Trigonal CsLiBi2O6 from first principles

CsLiBi2O6 was derived from KLiNb2O6 (R32; itself made from LiNbO3 by substitution) by replacing Nb by Bi, then replacing K by Cs.

Method
We optimised the atoms and lattice with plane-wave PBEsol in VASP, keeping the symmetry. For comparison we relaxed it with the machine-learned potential SevenNet-0+D3(BJ).

Computing times, on virtual CPUs of a shared server
Method | k-points | One run
PBEsol (VASP) | 5×5×5 | 2.1 min on 1 CPU
revTPSS (VASP) | 5×5×5 | 4.1 min on 1 CPU
SevenNet-0+D3(BJ) | n/a | under 1 s on 1 CPU
One run is the wall time to compute the 10-atom cell from scratch, at fixed geometry with those k-points, plus any analysis of its bands, orbitals and charges, which differs between methods.

A machine-learned potential finds that this structure, once disturbed, distorts and gains at least 30 meV per atom.

Structure
{"space_group": "R32 (No. 155, hexagonal axes)", "abc_angstrom": [5.837, 5.837, 14.837], "angles": [90, 90, 120], "sites": [["Li", "3a", 0, 0, 0], ["O", "9e", 0, 0.4787, 0.5], ["O", "9d", 0, 0.6161, 0], ["Cs", "3b", 0, 0, 0.5], ["Bi", "6c", 0, 0, 0.2529]]}

Li has 3 O at 2.24 Å; Bi has 6 O at 2.12 to 2.17 Å.

Properties
Formation energy (eV/atom): PBEsol gives −1.059, SevenNet-0+D3(BJ) gives −1.087
Volume per atom (Å³): PBEsol gives 14.59, SevenNet-0+D3(BJ) gives 14.89

It has no band gap in PBEsol.

Stability
At 0 K, SevenNet-0+D3(BJ) finds it unstable, with imaginary vibration at the zone centre (down to 211i cm⁻¹).